Crystal record: SnMg4O5 (I4/mmm)

SnMg4O5 was built from CdZn4O5 (I4/mmm; itself made from ZnO by substitution) by replacing Zn by Mg, then replacing Cd by Sn.

Method
The geometry is from r2SCAN (VASP, 520 eV cutoff) under symmetry constraints. Values from the machine-learned potential MACE-MPA-0 follow a separate relaxation.

Computing times, on virtual CPUs of a shared Intel Xeon server
Method | k-points | One run
r2SCAN (VASP) | 10×10×10 | 3.2 min on 2 CPUs
mTASK (VASP) | 10×10×10 | 29 min on 1 CPU
HSE06 (VASP) | 10×10×10 | 75 min on 16 CPUs
MACE-MPA-0 | n/a | under 1 s on 1 CPU
One run is the wall time to compute the 10-atom cell from scratch, at fixed geometry with those k-points, plus any analysis of its bands, orbitals and charges, which differs between methods. HSE06 (VASP) takes its exact exchange from every second k-point along each axis.

A machine-learned potential finds that this structure, once disturbed, distorts and gains at least 143 meV per atom. A review of the runs doubts the band gap from HSE06 (VASP), as the step to a band edge, which was taken from another method's bands, may not hold here.

Properties
Property | r2SCAN | MACE-MPA-0
Formation energy (eV/atom) | −2.354 | −2.249
Volume per atom (Å³) | 11.22 | 11.64
Bulk modulus (GPa) | n/a | 100

It has no band gap in r2SCAN.

Stability
At 0 K, MACE-MPA-0 finds it unstable, with imaginary vibration at the zone centre (down to 346i cm⁻¹).

Structure
The crystal is tetragonal (I4/mmm). Its primitive cell in POSCAR format:
SnMg4O5
1.0
0 -3.1607 0
-3.1607 0 0
1.5804 -1.5804 -11.2349
O Mg Sn
5 4 1
Direct
0.7046 0.2954 0.5908
0.2954 0.7046 0.4092
0.8851 0.1149 0.2297
0.5 0.5 0
0.1149 0.8851 0.7703
0.6137 0.3863 0.7725
0.2052 0.7948 0.5897
0.7948 0.2052 0.4103
0.3863 0.6137 0.2275
0 0 0

Mg has 6 O at 2.03 to 2.56 Å; Sn has 6 O at 2.23 to 2.58 Å.